Relaxed structures: Pd2Au7

In Pd2Au7, one Au atom in 21 (next to 6 Au and 6 Pd) was replaced by Ni, Ag or In. All runs used one cell of 27 atoms, in which the atoms and the lattice relaxed.

Pd2Au7 (P-31m), relaxed in PBEsol:
{"group": "P-31m", "cell": {"a": 4.951, "c": 6.958}, "sites": [["Au", "1a", 0, 0, 0], ["Au", "6k", 0, 0.3353, 0.6706], ["Pd", "2c", "1/3", "2/3", 0]]}

Pd2Au7 (P-31m), relaxed in HISS:
{"group": "P-31m", "cell": {"a": 5.017, "c": 6.978}, "sites": [["Au", "1a", 0, 0, 0], ["Au", "6k", 0, 0.3351, 0.6704], ["Pd", "2c", "1/3", "2/3", 0]]}

Pd2Au7 (P-31m), relaxed in HSE06:
{"group": "P-31m", "cell": {"a": 5.016, "c": 6.995}, "sites": [["Au", "1a", 0, 0, 0], ["Au", "6k", 0, 0.3353, 0.6705], ["Pd", "2c", "1/3", "2/3", 0]]}

Ni substituting for Au (next to 6 Au and 6 Pd) in Pd2Au7 (P-31m), 1 in 21, relaxed in r2SCAN:
{"group": "R-3m", "cell": {"a": 8.636, "c": 20.905}, "sites": [["Au", "6c", 0, 0, 0.3334], ["Au", "18h", 0.1088, 0.5544, 0.1101], ["Au", "18h", 0.1095, 0.219, 0.1065], ["Au", "18h", 0.1105, 0.5553, 0.4438], ["Ni", "3a", 0, 0, 0], ["Pd", "18f", 0, 0.33, 0]]}

Ni substituting for Au (next to 6 Au and 6 Pd) in Pd2Au7 (P-31m), 1 in 21, relaxed in PBEsol:
{"group": "R-3m", "cell": {"a": 8.548, "c": 20.743}, "sites": [["Au", "6c", 0, 0, 0.3334], ["Au", "18h", 0.109, 0.5545, 0.1101], ["Au", "18h", 0.1097, 0.2194, 0.1069], ["Au", "18h", 0.1106, 0.5553, 0.4438], ["Ni", "3a", 0, 0, 0], ["Pd", "18f", 0, 0.33, 0]]}

Ni substituting for Au (next to 6 Au and 6 Pd) in Pd2Au7 (P-31m), 1 in 21, relaxed in HISS:
{"group": "R-3m", "cell": {"a": 8.638, "c": 20.882}, "sites": [["Au", "6c", 0, 0, 0.3333], ["Au", "18h", 0.1092, 0.5546, 0.1102], ["Au", "18h", 0.1095, 0.2191, 0.1069], ["Au", "18h", 0.1105, 0.5553, 0.4439], ["Ni", "3a", 0, 0, 0], ["Pd", "18f", 0, 0.3306, 0]]}

Ni substituting for Au (next to 6 Au and 6 Pd) in Pd2Au7 (P-31m), 1 in 21, relaxed in HSE06:
{"group": "R-3m", "cell": {"a": 8.643, "c": 20.91}, "sites": [["Au", "6c", 0, 0, 0.3333], ["Au", "18h", 0.1091, 0.5545, 0.1101], ["Au", "18h", 0.1096, 0.2192, 0.1068], ["Au", "18h", 0.1105, 0.5552, 0.4438], ["Ni", "3a", 0, 0, 0], ["Pd", "18f", 0, 0.3304, 0]]}

Ag substituting for Au (next to 6 Au and 6 Pd) in Pd2Au7 (P-31m), 1 in 21, relaxed in r2SCAN:
{"group": "R-3m", "cell": {"a": 8.677, "c": 20.982}, "sites": [["Ag", "3a", 0, 0, 0], ["Au", "6c", 0, 0, 0.333], ["Au", "18h", 0.1091, 0.5545, 0.443], ["Au", "18h", 0.11, 0.555, 0.1096], ["Au", "18h", 0.1102, 0.5551, 0.7762], ["Pd", "18f", 0, 0.3333, 0]]}

Ag substituting for Au (next to 6 Au and 6 Pd) in Pd2Au7 (P-31m), 1 in 21, relaxed in PBEsol:
{"group": "R-3m", "cell": {"a": 8.575, "c": 20.86}, "sites": [["Ag", "3a", 0, 0, 0], ["Au", "6c", 0, 0, 0.3331], ["Au", "18h", 0.1095, 0.5547, 0.4431], ["Au", "18h", 0.11, 0.555, 0.1097], ["Au", "18h", 0.1103, 0.5552, 0.7762], ["Pd", "18f", 0, 0.3333, 0]]}

Ag substituting for Au (next to 6 Au and 6 Pd) in Pd2Au7 (P-31m), 1 in 21, relaxed in HISS:
{"group": "R-3m", "cell": {"a": 8.693, "c": 20.931}, "sites": [["Ag", "3a", 0, 0, 0], ["Au", "6c", 0, 0, 0.333], ["Au", "18h", 0.1094, 0.5547, 0.4432], ["Au", "18h", 0.1102, 0.5551, 0.7766], ["Au", "18h", 0.1104, 0.5552, 0.1097], ["Pd", "18f", 0, 0.3334, 0]]}

Ag substituting for Au (next to 6 Au and 6 Pd) in Pd2Au7 (P-31m), 1 in 21, relaxed in HSE06:
{"group": "R-3m", "cell": {"a": 8.694, "c": 20.965}, "sites": [["Ag", "3a", 0, 0, 0], ["Au", "6c", 0, 0, 0.333], ["Au", "18h", 0.1093, 0.5546, 0.4431], ["Au", "18h", 0.1101, 0.5551, 0.7765], ["Au", "18h", 0.1102, 0.5551, 0.1097], ["Pd", "18f", 0, 0.3335, 0]]}

In substituting for Au (next to 6 Au and 6 Pd) in Pd2Au7 (P-31m), 1 in 21, relaxed in r2SCAN:
{"group": "R-3m", "cell": {"a": 8.672, "c": 21.143}, "sites": [["Au", "6c", 0, 0, 0.3331], ["Au", "18h", 0.1086, 0.5543, 0.7777], ["Au", "18h", 0.1095, 0.5547, 0.4427], ["Au", "18h", 0.1105, 0.5552, 0.1091], ["In", "3a", 0, 0, 0], ["Pd", "18f", 0, 0.3304, 0]]}

In substituting for Au (next to 6 Au and 6 Pd) in Pd2Au7 (P-31m), 1 in 21, relaxed in PBEsol:
{"group": "R-3m", "cell": {"a": 8.592, "c": 20.934}, "sites": [["Au", "6c", 0, 0, 0.3331], ["Au", "18h", 0.1087, 0.5544, 0.7778], ["Au", "18h", 0.1096, 0.5548, 0.4428], ["Au", "18h", 0.1107, 0.5554, 0.1093], ["In", "3a", 0, 0, 0], ["Pd", "18f", 0, 0.3314, 0]]}

In substituting for Au (next to 6 Au and 6 Pd) in Pd2Au7 (P-31m), 1 in 21, relaxed in HISS:
{"group": "R-3m", "cell": {"a": 8.669, "c": 21.138}, "sites": [["Au", "6c", 0, 0, 0.3333], ["Au", "18h", 0.109, 0.5545, 0.7778], ["Au", "18h", 0.1099, 0.555, 0.4429], ["Au", "18h", 0.1106, 0.5553, 0.1094], ["In", "3a", 0, 0, 0], ["Pd", "18f", 0, 0.3297, 0]]}

In substituting for Au (next to 6 Au and 6 Pd) in Pd2Au7 (P-31m), 1 in 21, relaxed in HSE06:
{"group": "R-3m", "cell": {"a": 8.677, "c": 21.161}, "sites": [["Au", "6c", 0, 0, 0.3332], ["Au", "18h", 0.1087, 0.5544, 0.7779], ["Au", "18h", 0.1097, 0.5549, 0.4428], ["Au", "18h", 0.1106, 0.5553, 0.1093], ["In", "3a", 0, 0, 0], ["Pd", "18f", 0, 0.3301, 0]]}
